Computed properties of V2Se2Te (R3m)

The starting structure is that of Sb2Se2Te (R3m), with Sb replaced by V.

The geometry is from rev-vdW-DF2 (VASP, 500 eV cutoff) under symmetry constraints. Single-point runs followed with LAK (VASP).

Computing times, on virtual CPUs of a shared server
Method | k-points | One run
rev-vdW-DF2 (VASP) | 12×12×12 | 3.3 min on 12 CPUs
LAK (VASP) | 12×12×12 | 15 min on 6 CPUs
One run is the wall time to compute the 5-atom cell from scratch, at fixed geometry with those k-points, plus any analysis of its bands, orbitals and charges, which differs between methods.

A machine-learned potential finds that this structure, once disturbed, distorts and gains at least 46 meV per atom. The density of states is a broadened average over interpolated bands, and can be 20% or more from the value at the Fermi level itself. Bulk V2Se2Te was computed with parallel spins. At its relaxed geometry under PBE+D3(BJ), the lower of two antiparallel starts ends within 15 meV per magnetic atom, so the true order is left open.

{"space_group": "R3m (No. 160, hexagonal axes)", "abc_angstrom": [3.601, 3.601, 28.221], "angles": [90, 90, 120], "sites": [["V", "3a", 0, 0, 0.6106], ["V", "3a", 0, 0, 0.3949], ["Se", "3a", 0, 0, 0.0054], ["Se", "3a", 0, 0, 0.2296], ["Te", "3a", 0, 0, 0.7886]]}

Formation energy (eV/atom): rev-vdW-DF2 gives −0.438
Spin moment per atom (μB): rev-vdW-DF2 gives 0.77, LAK gives 0.81
Volume per atom (Å³): rev-vdW-DF2 gives 21.13
Density of states at E_F (states/eV per atom): rev-vdW-DF2 gives 1.23, LAK gives 0.85

It has no band gap in rev-vdW-DF2, and the states at the Fermi level are mainly V d.